Relaxed structures: NbCr2

Biaxial strain was applied to NbCr2 in the (001) plane. Positive strain is tensile. The atoms and the rest of the lattice relaxed, so that the only stress is the imposed one.

NbCr2 (Fd-3m), +0.5% biaxial strain in the (001) plane, relaxed in r2SCAN (our DFT code):
{"group": "I4_1/amd", "origin": 2, "cell": {"a": 4.913, "c": 6.867}, "sites": [["Cr", "8c", 0, 0, 0], ["Nb", "4b", 0, 0.25, 0.375]]}

NbCr2 (Fd-3m), +0.5% biaxial strain in the (001) plane, relaxed in PBEsol (our DFT code):
{"group": "I4_1/amd", "origin": 2, "cell": {"a": 4.882, "c": 6.826}, "sites": [["Cr", "8c", 0, 0, 0], ["Nb", "4b", 0, 0.25, 0.375]]}

NbCr2 (Fd-3m), +0.5% biaxial strain in the (001) plane, relaxed in r2SCAN+rVV10 (our DFT code):
{"group": "I4_1/amd", "origin": 2, "cell": {"a": 4.902, "c": 6.852}, "sites": [["Cr", "8d", 0, 0, 0.5], ["Nb", "4a", 0, 0.25, 0.875]]}

NbCr2 (Fd-3m), +0.5% biaxial strain in the (001) plane, relaxed in HSE06 (our DFT code):
{"group": "I4_1/amd", "origin": 2, "cell": {"a": 4.882, "c": 6.81}, "sites": [["Cr", "8d", 0, 0, 0.5], ["Nb", "4a", 0, 0.25, 0.875]]}

NbCr2 (Fd-3m), +0.5% biaxial strain in the (001) plane, relaxed in HISS (our DFT code):
{"group": "I4_1/amd", "origin": 2, "cell": {"a": 4.864, "c": 6.752}, "sites": [["Cr", "8d", 0, 0, 0.5], ["Nb", "4a", 0, 0.25, 0.875]]}

NbCr2 (Fd-3m), +1% biaxial strain in the (001) plane, relaxed in r2SCAN (our DFT code):
{"group": "I4_1/amd", "origin": 2, "cell": {"a": 4.938, "c": 6.817}, "sites": [["Cr", "8c", 0, 0, 0], ["Nb", "4b", 0, 0.25, 0.375]]}

NbCr2 (Fd-3m), +1% biaxial strain in the (001) plane, relaxed in PBEsol (our DFT code):
{"group": "I4_1/amd", "origin": 2, "cell": {"a": 4.907, "c": 6.78}, "sites": [["Cr", "8c", 0, 0, 0], ["Nb", "4b", 0, 0.25, 0.375]]}

NbCr2 (Fd-3m), +1% biaxial strain in the (001) plane, relaxed in r2SCAN+rVV10 (our DFT code):
{"group": "I4_1/amd", "origin": 2, "cell": {"a": 4.927, "c": 6.803}, "sites": [["Cr", "8d", 0, 0, 0.5], ["Nb", "4a", 0, 0.25, 0.875]]}

NbCr2 (Fd-3m), +1% biaxial strain in the (001) plane, relaxed in HSE06 (our DFT code):
{"group": "I4_1/amd", "origin": 2, "cell": {"a": 4.906, "c": 6.73}, "sites": [["Cr", "8c", 0, 0, 0], ["Nb", "4b", 0, 0.25, 0.375]]}

NbCr2 (Fd-3m), +1% biaxial strain in the (001) plane, relaxed in HISS (our DFT code):
{"group": "I4_1/amd", "origin": 2, "cell": {"a": 4.889, "c": 6.597}, "sites": [["Cr", "8c", 0, 0, 0], ["Nb", "4b", 0, 0.25, 0.375]]}

NbCr2 (Fd-3m), +1.5% biaxial strain in the (001) plane, relaxed in r2SCAN (our DFT code):
{"group": "I4_1/amd", "origin": 2, "cell": {"a": 4.962, "c": 6.767}, "sites": [["Cr", "8d", 0, 0, 0.5], ["Nb", "4a", 0, 0.25, 0.875]]}

NbCr2 (Fd-3m), +1.5% biaxial strain in the (001) plane, relaxed in PBEsol (our DFT code):
{"group": "I4_1/amd", "origin": 2, "cell": {"a": 4.931, "c": 6.733}, "sites": [["Cr", "8c", 0, 0, 0], ["Nb", "4b", 0, 0.25, 0.375]]}

NbCr2 (Fd-3m), +1.5% biaxial strain in the (001) plane, relaxed in AM05 (VASP):
{"group": "I4_1/amd", "origin": 2, "cell": {"a": 4.922, "c": 6.719}, "sites": [["Cr", "8d", 0, 0, 0.5], ["Nb", "4a", 0, 0.25, 0.875]]}

NbCr2 (Fd-3m), +1.5% biaxial strain in the (001) plane, relaxed in BEEF-vdW (VASP):
{"group": "I4_1/amd", "origin": 2, "cell": {"a": 4.986, "c": 6.806}, "sites": [["Cr", "8d", 0, 0, 0.5], ["Nb", "4a", 0, 0.25, 0.875]]}

NbCr2 (Fd-3m), +1.5% biaxial strain in the (001) plane, relaxed in r2SCAN+rVV10 (our DFT code):
{"group": "I4_1/amd", "origin": 2, "cell": {"a": 4.951, "c": 6.753}, "sites": [["Cr", "8c", 0, 0, 0], ["Nb", "4b", 0, 0.25, 0.375]]}

NbCr2 (Fd-3m), +1.5% biaxial strain in the (001) plane, relaxed in HSE06 (our DFT code):
{"group": "I4_1/amd", "origin": 2, "cell": {"a": 4.93, "c": 6.64}, "sites": [["Cr", "8c", 0, 0, 0], ["Nb", "4b", 0, 0.25, 0.375]]}

NbCr2 (Fd-3m), +1.5% biaxial strain in the (001) plane, relaxed in HISS (our DFT code):
{"group": "I4_1/amd", "origin": 2, "cell": {"a": 4.913, "c": 6.409}, "sites": [["Cr", "8c", 0, 0, 0], ["Nb", "4b", 0, 0.25, 0.375]]}

NbCr2 (Fd-3m), +1.5% biaxial strain in the (001) plane, relaxed in LDA (SIESTA):
{"group": "I4_1/amd", "origin": 2, "cell": {"a": 4.899, "c": 6.685}, "sites": [["Cr", "8c", 0, 0, 0], ["Nb", "4b", 0, 0.25, 0.375]]}

NbCr2 (Fd-3m), +1.5% biaxial strain in the (001) plane, other dimensions held, relaxed in r2SCAN (our DFT code):
{"group": "I4_1/amd", "origin": 2, "cell": {"a": 4.962, "c": 6.914}, "sites": [["Cr", "8d", 0, 0, 0.5], ["Nb", "4a", 0, 0.25, 0.875]]}

NbCr2 (Fd-3m), +1.5% biaxial strain in the (001) plane, other dimensions held, relaxed in PBEsol (our DFT code):
{"group": "I4_1/amd", "origin": 2, "cell": {"a": 4.931, "c": 6.87}, "sites": [["Cr", "8c", 0, 0, 0], ["Nb", "4b", 0, 0.25, 0.375]]}

NbCr2 (Fd-3m), +1.5% biaxial strain in the (001) plane, other dimensions held, relaxed in r2SCAN+rVV10 (our DFT code):
{"group": "I4_1/amd", "origin": 2, "cell": {"a": 4.951, "c": 6.899}, "sites": [["Cr", "8c", 0, 0, 0], ["Nb", "4b", 0, 0.25, 0.375]]}

NbCr2 (Fd-3m), +1.5% biaxial strain in the (001) plane, other dimensions held, relaxed in HSE06 (our DFT code):
{"group": "I4_1/amd", "origin": 2, "cell": {"a": 4.93, "c": 6.87}, "sites": [["Cr", "8c", 0, 0, 0], ["Nb", "4b", 0, 0.25, 0.375]]}

NbCr2 (Fd-3m), +1.5% biaxial strain in the (001) plane, other dimensions held, relaxed in HISS (our DFT code):
{"group": "I4_1/amd", "origin": 2, "cell": {"a": 4.913, "c": 6.845}, "sites": [["Cr", "8c", 0, 0, 0], ["Nb", "4b", 0, 0.25, 0.375]]}
